Computed properties of Fe2Pd5Ni2Si (P4/mmm)

This crystal was built from Fe2Pt5Ni2Si (P4/mmm; itself made from Pt5Ni4Ge by substitution) by replacing Pt by Pd.

Structure relaxed by PBEsol in the program Quantum ESPRESSO. Also run on that structure: r2SCAN (VASP). Relaxed separately: the machine-learned potential PET-OMat-S and OFR2 (VASP).

Computing times, on virtual CPUs of a shared AMD EPYC server
Method | k-points | One run
PBEsol (Quantum ESPRESSO) | 12×12×2 | 4.8 min on 16 CPUs
r2SCAN (VASP) | 12×12×2 | not given
OFR2 (VASP) | 12×12×2 | not given
PET-OMat-S | n/a | under 1 s on 1 CPU
PBEsol+DMFT (w2dynamics) | 12×12×2 | not given
One run is the wall time to compute the 10-atom cell from scratch, at fixed geometry with those k-points, plus any analysis of its bands, orbitals and charges, which differs between methods. DMFT's k-points and times are for primitive cells, which can have fewer atoms, and one run covers its bands and all the iterations of its loop.

OFR2 is an orbital-free form of r2SCAN, made for metals, which takes the density's Laplacian in place of the kinetic energy density. The density of states is a broadened average over interpolated bands, and can be 20% or more from the value at the Fermi level itself. The spins were started parallel, and another order may lie lower.

Property | PBEsol | PET-OMat-S | r2SCAN | OFR2
Formation energy (eV/atom) | −0.087 | −0.088 | n/a | −0.053
Spin moment per atom (μB) | 0.86 | n/a | 0.89 | 0.87
Volume per atom (Å³) | 13.07 | 13.64 | n/a | 13.12
Bulk modulus (GPa) | n/a | 155 | n/a | n/a
Density of states at E_F (states/eV per atom) | 1.08 | n/a | 0.89 | 0.99

It has no band gap in PBEsol, and the states at the Fermi level are mainly Ni d, Pd d and Fe d. Local-orbital PBEsol in the program CP2K has no result, as it didn't converge within the allowed steps. The hybrid HSE06 in the program VASP has no result, as it failed a test of convergence. Dynamical mean-field theory (PBEsol+DMFT in w2dynamics; U = 6.6 eV and J = 0.82 eV on Fe d; U = 8.5 eV and J = 0.93 eV on Ni d; U = 5.1 eV and J = 0.7 eV on Pd d) describes the paramagnet at 600 K. Such results depend on U and J. The paramagnet is a metal whose carriers scatter strongly off the large moments of Fe, so no mass enhancement is given. It has unscreened d moments of up to 2.8 μB.

At 0 K, PET-OMat-S finds no imaginary vibration in a supercell of 40 atoms.

{"space_group": "P4/mmm (No. 123)", "abc_angstrom": [2.731, 2.731, 17.533], "angles": [90, 90, 90], "sites": [["Si", "1a", 0, 0, 0], ["Fe", "2g", 0, 0, 0.2021], ["Ni", "2g", 0, 0, 0.4031], ["Pd", "2h", 0.5, 0.5, 0.0932], ["Pd", "2h", 0.5, 0.5, 0.3021], ["Pd", "1d", 0.5, 0.5, 0.5]]}